Nd2FeCoO6 (P4/mmm)

The starting structure is that of NdCoO3 (Pm-3m), with half of the Co replaced by Fe in one ordered arrangement.

Structure relaxed by PBEsol in the program VASP. Also run on that structure: revTPSS (VASP). Relaxed separately: the machine-learned potential PET-OMat-S.

Computing times, on virtual CPUs of a shared Intel Xeon server
Method | k-points | One run
PBEsol (VASP) | 8×8×4 | 4.9 min on 16 CPUs
revTPSS (VASP) | 8×8×4 | 17 min on 4 CPUs
PET-OMat-S | n/a | under 1 s on 1 CPU
One run is the wall time to compute the 10-atom cell from scratch, at fixed geometry with those k-points, plus any analysis of its bands, orbitals and charges, which differs between methods.

A machine-learned potential finds that this structure, once disturbed, distorts and gains at least 110 meV per atom. PBEsol often misses the gap of magnetic compounds like this one. PBEsol: Without U the 4f levels lie too near the Fermi level. revTPSS: Without U the 4f levels lie too near the Fermi level. The density of states is a broadened average over interpolated bands, and can be 20% or more from the value at the Fermi level itself. The spins were started parallel, and another order may lie lower.

data_Nd2FeCoO6
_symmetry_space_group_name_H-M 'P4/mmm'
_symmetry_Int_Tables_number 123
_cell_length_a 3.767
_cell_length_b 3.767
_cell_length_c 7.444
_cell_angle_alpha 90
_cell_angle_beta 90
_cell_angle_gamma 90
loop_
_atom_site_label
_atom_site_fract_x
_atom_site_fract_y
_atom_site_fract_z
O1 0.5 0.5 0.2487
O2 0 0.5 0
O3 0 0.5 0.5
Fe1 0.5 0.5 0.5
Co1 0.5 0.5 0
Nd1 0 0 0.2422

Property | PBEsol | PET-OMat-S | revTPSS
Spin moment per atom (μB) | 1.04 | n/a | 1.01
Volume per atom (Å³) | 10.56 | 11.41 | n/a
Bulk modulus (GPa) | n/a | 151 | n/a
Density of states at E_F (states/eV per atom) | 2.03 | n/a | 1.25

It has no band gap in PBEsol, and the states at the Fermi level are mainly Nd f.

A sample of this composition has been made, with a cell that fits Pnma (Wong-Ng et al., 2016).

At 0 K, PET-OMat-S finds it unstable, with imaginary vibration at the zone centre (down to 64i cm⁻¹).